Crystal record: Ti6AlSn (Pmm2)

Ti6AlSn was derived from Ti3In (Pmmn) by making a 1 + 1 superlattice of In and Sn (010) planes ({11-20} on the underlying hexagonal axes), then replacing In by Al.

How was it computed?
The geometry is from r2SCAN (VASP, 450 eV cutoff) under symmetry constraints. Values from PBEsol (VASP) and the machine-learned potential PET-OMAD-S follow a separate relaxation.

Computing times, on virtual CPUs of a shared Intel Xeon server
Method | k-points | One run
r2SCAN (VASP) | 8×7×7 | not given
r2SCAN (GPAW) | 8×7×7 | 3.9 min on 8 CPUs
PBEsol (VASP) | 8×7×7 | not given
OFR2 (VASP) | 8×7×7 | not given
PET-OMAD-S | n/a | under 1 s on 1 CPU
PBEsol+DMFT (w2dynamics) | 8×8×6 | not given
One run is the wall time to compute the 8-atom cell from scratch, at fixed geometry with those k-points, plus any analysis of its bands, orbitals and charges, which differs between methods. DMFT's k-points and times are for primitive cells, which can have fewer atoms, and one run covers its bands and all the iterations of its loop.

The density of states is a broadened average over interpolated bands, and can be 20% or more from the value at the Fermi level itself.

Where are the atoms?
The crystal is orthorhombic (Pmm2). Its primitive cell in extended XYZ format, in Å:
8
Lattice="0 -4.7059 0 -5.2169 0 0 0 0 -5.632" pbc="T T T"
Ti -4.509 -2.353 -2.816
Ti -0.757 0 0
Ti -1.828 -2.353 -4.184
Ti -3.361 0 -4.208
Ti -1.828 -2.353 -1.448
Ti -3.361 0 -1.424
Sn -4.373 -2.353 0
Al -0.85 0 -2.816

What does the calculation predict?
Method | Formation energy (eV/atom) | Volume per atom (Å³) | Bulk modulus (GPa) | Density of states at E_F (states/eV per atom)
r2SCAN | −0.304 | 17.28 | n/a | 0.88
PBEsol | −0.302 | 16.80 | n/a | 0.96
PET-OMAD-S | −0.298 | 16.81 | 113 | n/a

It has no band gap in r2SCAN, and the states at the Fermi level are mainly Ti d. Dynamical mean-field theory (PBEsol+DMFT in w2dynamics; U = 3.7 eV and J = 0.57 eV on Ti d) describes the paramagnet at 600 K. Such results depend on U and J. The paramagnet is a Fermi liquid. It has a mass enhancement of 1.3 and no large unscreened d moment.

What is known of its stability?
At 0 K, PET-OMAD-S finds no imaginary vibration in a supercell of 64 atoms.